Relaxed structures: TiAuIn

In TiAuIn, every Ti atom was replaced by Zr or Hf. Each began in the structure of TiAuIn, and the atoms and the lattice relaxed within its symmetry.

TiAuIn (F-43m), relaxed in WC (GPAW):
{"group": "F-43m", "cell": {"a": 6.257}, "sites": [["Au", "4c", 0.25, 0.25, 0.25], ["In", "4b", 0, 0, 0.5], ["Ti", "4a", 0, 0, 0]]}

TiAuIn (F-43m), relaxed in MS0 (VASP):
{"group": "F-43m", "cell": {"a": 6.258}, "sites": [["Au", "4c", 0.25, 0.25, 0.25], ["In", "4b", 0, 0, 0.5], ["Ti", "4a", 0, 0, 0]]}

ZrAuIn (F-43m), relaxed in WC (GPAW):
{"group": "F-43m", "cell": {"a": 6.423}, "sites": [["Au", "4c", 0.25, 0.25, 0.25], ["In", "4b", 0, 0, 0.5], ["Zr", "4a", 0, 0, 0]]}

ZrAuIn (F-43m), relaxed in MS0 (VASP):
{"group": "F-43m", "cell": {"a": 6.432}, "sites": [["Au", "4c", 0.25, 0.25, 0.25], ["In", "4b", 0, 0, 0.5], ["Zr", "4a", 0, 0, 0]]}

HfAuIn (F-43m), relaxed in MS0 (VASP):
{"group": "F-43m", "cell": {"a": 6.379}, "sites": [["Au", "4c", 0.25, 0.25, 0.25], ["Hf", "4a", 0, 0, 0], ["In", "4b", 0, 0, 0.5]]}

ZrAuIn (F-43m), held on the lattice of TiAuIn, relaxed in WC (GPAW):
{"group": "F-43m", "cell": {"a": 6.257}, "sites": [["Au", "4c", 0.25, 0.25, 0.25], ["In", "4b", 0, 0, 0.5], ["Zr", "4a", 0, 0, 0]]}

ZrAuIn (F-43m), held on the lattice of TiAuIn, relaxed in MS0 (VASP):
{"group": "F-43m", "cell": {"a": 6.258}, "sites": [["Au", "4c", 0.25, 0.25, 0.25], ["In", "4b", 0, 0, 0.5], ["Zr", "4a", 0, 0, 0]]}

ZrAuIn (F-43m), held on the lattice of TiAuIn, relaxed in SCAN (GPAW):
{"group": "F-43m", "cell": {"a": 6.244}, "sites": [["Au", "4c", 0.25, 0.25, 0.25], ["In", "4b", 0, 0, 0.5], ["Zr", "4a", 0, 0, 0]]}
